Computed properties of IrZrP2 (P4/nmm)

IrZrP2 was modelled from NiZrP2 (P4/nmm) by replacing Ni by Ir.

Method
Structure relaxed by PBE in our DFT code. Relaxed separately: the machine-learned potential SevenNet-0, r2SCAN (our DFT code) and PBEsol (VASP).

Computing times, on virtual CPUs of a shared Intel Xeon (Granite Rapids) server
Method | k-points | One run
PBE (our DFT code) | 10×10×4 | 53 s on 1 CPU
PBEsol (VASP) | 10×10×4 | not given
r2SCAN (our DFT code) | 10×10×4 | 73 s on 1 CPU
SevenNet-0 | n/a | under 1 s on 1 CPU
One run is the wall time to compute the 8-atom cell from scratch, at fixed geometry with those k-points, plus any analysis of its bands, orbitals and charges, which differs between methods.

A machine-learned potential finds that this structure, once disturbed, distorts and gains at least 25 meV per atom. The density of states is a broadened average over interpolated bands, and can be 20% or more from the value at the Fermi level itself. The formation energy's elemental references include orthorhombic P.

Structure
The crystal is tetragonal, P4/nmm (No. 129, origin choice 1), with a = 3.813 Å, c = 8.860 Å. Its sites are P 2a (0, 0, 0), 2c (0, 1/2, 0.333); Ir 2b (0, 0, 1/2); Zr 2c (1/2, 0, 0.225).

Properties
Formation energy (eV/atom): PBE gives −0.807, SevenNet-0 gives −0.911, PBEsol gives −0.879
Volume per atom (Å³): PBE gives 16.10, SevenNet-0 gives 16.04, r2SCAN gives 15.99, PBEsol gives 15.62
Bulk modulus (GPa): r2SCAN gives 168
Density of states at E_F (states/eV per atom): PBE gives 0.44, r2SCAN gives 0.41, PBEsol gives 0.42
Shear modulus (GPa): r2SCAN gives 66
Highest phonon at Γ (cm⁻¹): PBE gives 357, SevenNet-0 gives 361, r2SCAN gives 377

It has no band gap in PBE, and the states at the Fermi level are mainly Zr d, P p and Ir d.

Stability
At 0 K, PBE finds almost no stiffness against one strain, though PBE in the program VASP finds no imaginary vibration at the zone centre.